Orthorhombic PtCu2Al from first principles

The starting structure is a calculated one from the Alexandria database (agm003271558).

Method
The geometry is from r2SCAN (our DFT code, 500 eV cutoff) under symmetry constraints. Values from PBEsol (our DFT code) follow a separate relaxation.

Computing times, on virtual CPUs of a shared AMD EPYC server
Method | k-points | One run
r2SCAN (our DFT code) | 14×11×7 | 77 s on 1 CPU
PBEsol (our DFT code) | 14×11×7 | 41 s on 1 CPU
SCAN+rVV10 (VASP) | 14×11×7 | not given
r2SCAN+rVV10 (our DFT code) | 14×11×7 | 48 s on 1 CPU
HSE06 (our DFT code) | 11×9×6 | 59 s on 4 CPUs
HISS (our DFT code) | 11×9×6 | 59 s on 4 CPUs
RPA@r2SCAN (VASP) | n/a | not given
One run is the wall time to compute the 4-atom cell from scratch, at fixed geometry with those k-points, plus any analysis of its bands, orbitals and charges, which differs between methods. The RPA's time for a cell covers about twenty starts of its program, on the primitive cell and several k-meshes, which count as one run.

The plasma energy is the unscreened one, from the bands' slopes on the Fermi surface, which was sampled on a fine grid of its own, and not on the k-mesh. It is not the plasmon's energy, which is shifted by transitions between bands. Among metals that have been measured, Drude fits to optical data mostly come within 10% of such values for simple and noble metals. They are up to about 40% lower for transition metals and their compounds, and lower still for strongly correlated ones. The mean over directions is a root mean square. Spin-orbit coupling can matter with Pt: in tests on metals with 5d elements, it lowered the plasma energy by 5% typically and 17% at most. The resistivity is only the part that phonons cause in a perfect, ordered crystal, by the Boltzmann equation with harmonic phonons and no thermal expansion. In tests, half of 74 compounds measured 1.1 to 2 times r2SCAN's value, or 1.2 to 2.1 times PBEsol's, in part from their defects. A quarter measured more, carbides often several times as much, and a few about a third less than was computed. Spin-orbit coupling is left out, and can matter with Pt: in tests with Ta, W, Re, Ir and Pt, leaving it out put the resistivity 4 to 36% low. The mean over directions is the inverse of the mean conductivity, and is near a polycrystal's value.

Structure
The crystal is orthorhombic (Pmm2). Its primitive cell in extended XYZ format, in Å:
4
Lattice="2.7827 0 0 0 3.5013 0 0 0 5.3565" pbc="T T T"
Al 1.391 1.751 3.948
Cu 0 0 0.006
Cu 1.391 1.751 1.151
Pt 0 0 2.673

Properties
Method | Formation energy (eV/atom) | Volume per atom (Å³) | Resistivity from phonons at 300 K (mean over directions), in μΩ cm | Drude plasma energy (mean over directions), in eV
r2SCAN | −0.464 | 13.05 | 6.75 | 6.64
PBEsol | −0.438 | 12.92 | 6.86 | 6.45

It has no band gap in r2SCAN. It has none in HSE06 or HISS either.

Stability
At 0 K, r2SCAN finds no imaginary vibration in a supercell of 160 atoms. The RPA's numerical error is about 5 meV per atom in a crystal with a clear gap and 15 in one without, or at times three times that, so it doesn't resolve smaller differences. In RPA@r2SCAN (VASP), at the r2SCAN geometry, this crystal's formation energy from the elements is −0.453 eV/atom.